Relaxed structures: Ru3Co

One point defect at a time was put into Ru3Co: Co-on-Ru antisite (next to 3 Co and 9 Ru); Ru vacancy (next to 12 Ru); C interstitial. The perfect cell has 36 atoms. Its lattice was held, and the atoms relaxed.

Ru3Co (P-6m2), spin-polarized, relaxed in r2SCAN:
{"group": "P-6m2", "cell": {"a": 2.677, "c": 8.339}, "sites": [["Co", "1f", "2/3", "1/3", 0.5], ["Ru", "1e", "2/3", "1/3", 0], ["Ru", "2h", "1/3", "2/3", 0.2539]]}

Ru3Co (P-6m2), spin-polarized, relaxed in PBEsol:
{"group": "P-6m2", "cell": {"a": 2.66, "c": 8.267}, "sites": [["Co", "1f", "2/3", "1/3", 0.5], ["Ru", "1e", "2/3", "1/3", 0], ["Ru", "2h", "1/3", "2/3", 0.256]]}

A neutral Co-on-Ru antisite (next to 3 Co and 9 Ru) in Ru3Co (P-6m2), 36-atom cell, spin-polarized, relaxed in r2SCAN:
{"group": "P3m1", "cell": {"a": 8.031, "c": 8.339}, "sites": [["Co", "1a", 0, 0, 0.7437], ["Co", "3d", 0.1082, 0.2163, 0.5036], ["Co", "3d", 0.1117, 0.5559, 0.4996], ["Co", "3d", 0.4454, 0.2227, 0.4995], ["Ru", "1a", 0, 0, 0.2533], ["Ru", "1b", "1/3", "2/3", 0.2526], ["Ru", "1b", "1/3", "2/3", 0.7457], ["Ru", "1c", "2/3", "1/3", 0.2535], ["Ru", "1c", "2/3", "1/3", 0.7462], ["Ru", "3d", 0.1101, 0.2203, 0.9997], ["Ru", "3d", 0.1114, 0.5557, 0.9987], ["Ru", "3d", 0.4441, 0.222, 0.0003], ["Ru", "6e", 0.0004, 0.333, 0.2542], ["Ru", "6e", 0.3337, 0.0006, 0.7459]]}

A neutral Co-on-Ru antisite (next to 3 Co and 9 Ru) in Ru3Co (P-6m2), 36-atom cell, spin-polarized, relaxed in PBEsol:
{"group": "P3m1", "cell": {"a": 7.981, "c": 8.267}, "sites": [["Co", "1a", 0, 0, 0.7467], ["Co", "3d", 0.1085, 0.217, 0.5028], ["Co", "3d", 0.1115, 0.5557, 0.4996], ["Co", "3d", 0.4445, 0.2222, 0.4996], ["Ru", "1a", 0, 0, 0.256], ["Ru", "1b", "1/3", "2/3", 0.2549], ["Ru", "1b", "1/3", "2/3", 0.7433], ["Ru", "1c", "2/3", "1/3", 0.2556], ["Ru", "1c", "2/3", "1/3", 0.7439], ["Ru", "3d", 0.1101, 0.2203, 0.9989], ["Ru", "3d", 0.1112, 0.5556, 0.9989], ["Ru", "3d", 0.4441, 0.2221, 0.0004], ["Ru", "6e", 0.0005, 0.333, 0.256], ["Ru", "6e", 0.3326, 0.0002, 0.7438]]}

A neutral Ru vacancy (next to 12 Ru) in Ru3Co (P-6m2), 36-atom cell, spin-polarized, relaxed in r2SCAN:
{"group": "P-6m2", "cell": {"a": 8.031, "c": 8.339}, "sites": [["Co", "1b", 0, 0, 0.5], ["Co", "1d", "1/3", "2/3", 0.5], ["Co", "1f", "2/3", "1/3", 0.5], ["Co", "6m", 0.3322, 0.0056, 0.5], ["Ru", "1c", "1/3", "2/3", 0], ["Ru", "1e", "2/3", "1/3", 0], ["Ru", "6l", 0.0002, 0.3338, 0], ["Ru", "6n", 0.2157, 0.1078, 0.2493], ["Ru", "6n", 0.2222, 0.4445, 0.254], ["Ru", "6n", 0.5557, 0.1113, 0.2542]]}

A neutral Ru vacancy (next to 12 Ru) in Ru3Co (P-6m2), 36-atom cell, spin-polarized, relaxed in PBEsol:
{"group": "P-6m2", "cell": {"a": 7.981, "c": 8.267}, "sites": [["Co", "1b", 0, 0, 0.5], ["Co", "1d", "1/3", "2/3", 0.5], ["Co", "1f", "2/3", "1/3", 0.5], ["Co", "6m", 0.3322, 0.0034, 0.5], ["Ru", "1c", "1/3", "2/3", 0], ["Ru", "1e", "2/3", "1/3", 0], ["Ru", "6l", 0.0002, 0.3338, 0], ["Ru", "6n", 0.2167, 0.1083, 0.2537], ["Ru", "6n", 0.222, 0.444, 0.2566], ["Ru", "6n", 0.5557, 0.1113, 0.256]]}

A neutral C interstitial in Ru3Co (P-6m2), 36-atom cell, spin-polarized, relaxed in r2SCAN:
{"group": "P3m1", "cell": {"a": 8.031, "c": 8.339}, "sites": [["C", "1a", 0, 0, 0.4197], ["Co", "3d", 0.2258, 0.4516, 0.4992], ["Co", "3d", 0.2479, 0.1239, 0.5016], ["Co", "3d", 0.5577, 0.1153, 0.4996], ["Ru", "3d", 0.1108, 0.5554, 0.7446], ["Ru", "3d", 0.1112, 0.2224, 0.7448], ["Ru", "3d", 0.1113, 0.5556, 0.2521], ["Ru", "3d", 0.1128, 0.2256, 0.2542], ["Ru", "3d", 0.2225, 0.4451, 0.9964], ["Ru", "3d", 0.2226, 0.1113, 0.9978], ["Ru", "3d", 0.4454, 0.2227, 0.7476], ["Ru", "3d", 0.4484, 0.2242, 0.2498], ["Ru", "3d", 0.5551, 0.1103, 0.9989]]}

A neutral C interstitial in Ru3Co (P-6m2), 36-atom cell, spin-polarized, relaxed in PBEsol:
{"group": "P3m1", "cell": {"a": 7.981, "c": 8.267}, "sites": [["C", "1a", 0, 0, 0.4383], ["Co", "3d", 0.2263, 0.4527, 0.4991], ["Co", "3d", 0.2526, 0.1263, 0.4995], ["Co", "3d", 0.5562, 0.1125, 0.4989], ["Ru", "3d", 0.111, 0.5555, 0.7429], ["Ru", "3d", 0.1112, 0.2224, 0.7411], ["Ru", "3d", 0.1113, 0.5556, 0.2534], ["Ru", "3d", 0.1123, 0.2246, 0.2566], ["Ru", "3d", 0.2219, 0.4438, 0.9967], ["Ru", "3d", 0.2226, 0.1113, 0.9977], ["Ru", "3d", 0.4454, 0.2227, 0.7455], ["Ru", "3d", 0.4479, 0.2239, 0.251], ["Ru", "3d", 0.5551, 0.1103, 0.9984]]}
